Relaxed structures: Se

One point defect at a time was put into pure Se: Se vacancy; Se interstitial; C interstitial. The perfect cell has 27 atoms. Its lattice was held, and the atoms relaxed.

A neutral Se vacancy in Se (P3121), 27-atom cell, spin-polarized, relaxed in PBE+D3(BJ) (our DFT code):
{"group": "C2", "cell": {"a": 12.446, "b": 12.198, "c": 8.713, "beta": 91.62}, "sites": [["Se", "2b", 0, 0.3497, 0.5], ["Se", "2b", 0, 0.6948, 0.5], ["Se", "4c", 0.0668, 0.8219, 0.3105], ["Se", "4c", 0.0681, 0.1457, 0.316], ["Se", "4c", 0.0701, 0.4814, 0.3096], ["Se", "4c", 0.0952, 0.9913, 0.0329], ["Se", "4c", 0.0963, 0.6534, 0.0281], ["Se", "4c", 0.0963, 0.3216, 0.0266], ["Se", "4c", 0.1663, 0.1975, 0.8327], ["Se", "4c", 0.1665, 0.5272, 0.8371], ["Se", "4c", 0.1682, 0.8637, 0.8358], ["Se", "4c", 0.2383, 0.9849, 0.6416], ["Se", "4c", 0.2398, 0.3211, 0.6412], ["Se", "4c", 0.2446, 0.6541, 0.6458]]}

A neutral Se vacancy in Se (P3121), 27-atom cell, spin-polarized, relaxed in r2SCAN+D3(BJ) (our DFT code) (doubtful: it relaxed to a cell whose proportions differ from the given one's by over 8%):
{"group": "C2", "cell": {"a": 12.529, "b": 12.973, "c": 9.018, "beta": 92.87}, "sites": [["Se", "2b", 0, 0.2992, 0.5], ["Se", "2b", 0, 0.6314, 0.5], ["Se", "4c", 0.0624, 0.856, 0.6602], ["Se", "4c", 0.0705, 0.1836, 0.6848], ["Se", "4c", 0.0743, 0.5164, 0.6857], ["Se", "4c", 0.0923, 0.0127, 0.9739], ["Se", "4c", 0.0925, 0.686, 0.9785], ["Se", "4c", 0.094, 0.3537, 0.9843], ["Se", "4c", 0.1671, 0.7971, 0.1663], ["Se", "4c", 0.1678, 0.1253, 0.1609], ["Se", "4c", 0.17, 0.4693, 0.1669], ["Se", "4c", 0.2393, 0.0163, 0.3523], ["Se", "4c", 0.2434, 0.6837, 0.3511], ["Se", "4c", 0.2443, 0.8487, 0.6539]]}

A neutral Se vacancy in Se (P3121), 27-atom cell, spin-polarized, relaxed in LDA (CP2K):
{"group": "C2", "cell": {"a": 12.312, "b": 11.856, "c": 8.546, "beta": 93.0}, "sites": [["Se", "2b", 0, 0.3428, 0.5], ["Se", "2b", 0, 0.6902, 0.5], ["Se", "4c", 0.0655, 0.8229, 0.3066], ["Se", "4c", 0.0672, 0.4837, 0.305], ["Se", "4c", 0.0678, 0.1498, 0.3094], ["Se", "4c", 0.097, 0.9936, 0.0361], ["Se", "4c", 0.098, 0.6561, 0.0328], ["Se", "4c", 0.0983, 0.3252, 0.0305], ["Se", "4c", 0.1657, 0.5227, 0.8369], ["Se", "4c", 0.1659, 0.1925, 0.8327], ["Se", "4c", 0.1687, 0.8584, 0.8339], ["Se", "4c", 0.2375, 0.3219, 0.6368], ["Se", "4c", 0.2381, 0.9867, 0.6377], ["Se", "4c", 0.2405, 0.656, 0.6393]]}

A neutral Se interstitial in Se (P3121), 27-atom cell, relaxed in PBE+D3(BJ) (our DFT code):
28
Lattice="0 7.0423 5.1309 -6.0988 3.5212 -5.1309 -6.0988 -3.5212 5.1309" pbc="T T T"
Se -5.811 4.963 -2.526
Se -7.343 4.089 -0.94
Se -4.414 6.236 -0.106
Se -6.521 9.603 -0.059
Se -10.632 2.707 0.008
Se -2.434 2.772 0.047
Se -6.41 2.277 0.234
Se -10.825 -0.28 1.428
Se -7.139 7.099 1.619
Se -6.918 -0.23 1.737
Se -4.919 3.483 1.725
Se -9.078 3.603 1.661
Se -1.149 3.952 1.724
Se -3.011 7.132 1.67
Se -3.045 -0.015 1.776
Se -8.476 0.807 3.33
Se -6.474 4.423 3.331
Se -4.612 0.907 3.437
Se -10.531 4.531 3.363
Se -2.708 4.853 3.398
Se -4.533 8.016 3.399
Se -8.511 7.831 3.469
Se -6.545 2.724 5.091
Se -2.71 3.056 5.076
Se -8.385 5.964 5.061
Se -4.523 6.259 5.131
Se -5.044 3.593 6.841
Se -6.551 4.381 8.6

A neutral Se interstitial in Se (P3121), 27-atom cell, relaxed in LDA (CP2K):
28
Lattice="0 6.8453 5.1167 -5.9282 3.4227 -5.1167 -5.9282 -3.4227 5.1167" pbc="T T T"
Se -5.63 4.881 -2.47
Se -7.2 3.971 -0.986
Se -4.323 6.015 -0.12
Se -10.343 2.585 -0.001
Se -2.407 2.637 0.032
Se -6.296 9.344 -0.032
Se -6.308 2.128 0.217
Se -10.405 -0.235 1.448
Se -6.867 6.907 1.631
Se -6.673 -0.215 1.743
Se -4.802 3.36 1.696
Se -8.782 3.486 1.664
Se -1.089 3.833 1.694
Se -2.897 6.931 1.669
Se -2.907 -0.014 1.782
Se -8.26 0.836 3.339
Se -6.345 4.322 3.318
Se -4.513 0.931 3.425
Se -10.264 4.456 3.355
Se -2.644 4.74 3.391
Se -8.309 7.652 3.441
Se -4.431 7.838 3.39
Se -8.193 5.753 5.036
Se -6.393 2.587 5.079
Se -2.632 2.939 5.086
Se -4.415 6.055 5.111
Se -4.83 3.488 6.816
Se -6.357 4.315 8.578

A neutral C interstitial in Se (P3121), 27-atom cell, relaxed in PBE+D3(BJ) (our DFT code):
28
Lattice="0 7.0423 5.1309 -6.0988 3.5212 -5.1309 -6.0988 -3.5212 5.1309" pbc="T T T"
C -5.174 2.893 -2.603
Se -6.374 4.047 -1.755
Se -4.576 1.293 -1.698
Se -2.49 2.777 -0.051
Se -4.567 6.206 0.008
Se -10.672 2.686 0.062
Se -6.605 2.573 0.175
Se -11.051 -0.432 0.714
Se -7.151 7.114 1.6
Se -6.795 0.082 1.73
Se -3.096 0.071 1.749
Se -9.163 3.587 1.747
Se -3.159 7.203 1.682
Se -5.005 3.487 1.778
Se -1.082 3.586 1.76
Se -8.517 0.96 3.36
Se -2.748 4.337 3.403
Se -10.679 4.428 3.428
Se -8.534 7.941 3.403
Se -4.579 0.931 3.51
Se -6.485 4.461 3.475
Se -1.072 6.269 4.884
Se -2.58 2.59 5.118
Se -8.222 6.211 5.102
Se -6.684 2.672 5.183
Se -4.596 6.126 5.277
Se -5.227 3.468 6.923
Se -6.771 4.549 8.446

A neutral C interstitial in Se (P3121), 27-atom cell, relaxed in r2SCAN+D3(BJ) (our DFT code) (doubtful: it relaxed to a cell whose proportions differ from the given one's by over 8%):
28
Lattice="0 7.4902 5.0217 -6.4867 3.7451 -5.0217 -6.4867 -3.7451 5.0217" pbc="T T T"
C -5.472 2.911 -2.672
Se -6.638 4.098 -1.827
Se -4.802 1.407 -1.697
Se -2.561 3.037 -0.011
Se -9.147 6.545 0.029
Se -11.327 2.786 0.109
Se -6.941 2.767 0.129
Se -4.767 6.701 0.059
Se -7.669 7.603 1.569
Se -7.367 0.192 1.708
Se -9.768 3.653 1.677
Se -3.417 7.722 1.686
Se -3.511 0.185 1.79
Se -5.414 3.641 1.756
Se -1.275 3.882 1.806
Se -9.05 0.953 3.315
Se -11.154 4.577 3.327
Se -6.864 4.666 3.339
Se -9.057 8.378 3.324
Se -2.927 4.491 3.418
Se -4.94 0.844 3.571
Se -1.122 6.969 4.737
Se -7.124 2.998 5.046
Se -8.742 6.736 5.024
Se -4.88 6.664 5.217
Se -11.831 6.792 5.552
Se -5.677 3.721 6.746
Se -7.103 4.924 8.23

A neutral C interstitial in Se (P3121), 27-atom cell, relaxed in LDA (CP2K):
28
Lattice="0 6.8453 5.1167 -5.9282 3.4227 -5.1167 -5.9282 -3.4227 5.1167" pbc="T T T"
C -5.079 2.912 -2.511
Se -4.516 1.283 -1.675
Se -6.29 4.025 -1.665
Se -2.431 2.617 -0.037
Se -4.474 6.028 -0.013
Se -6.45 2.448 0.216
Se -10.741 -0.202 0.826
Se -6.899 6.891 1.61
Se -6.584 -0.002 1.715
Se -2.928 0.012 1.678
Se -8.868 3.525 1.738
Se -0.954 3.464 1.713
Se -3.036 7.001 1.673
Se -4.84 3.426 1.758
Se -8.288 0.934 3.371
Se -4.415 0.991 3.425
Se -2.645 4.294 3.379
Se -10.451 4.402 3.4
Se -8.312 7.755 3.392
Se -6.354 4.393 3.488
Se -0.988 5.892 4.886
Se -4.449 -0.78 5.133
Se -2.535 2.484 5.104
Se -8.043 5.948 5.065
Se -6.508 2.512 5.165
Se -4.488 5.88 5.196
Se -5.001 3.355 6.878
Se -6.582 4.346 8.432
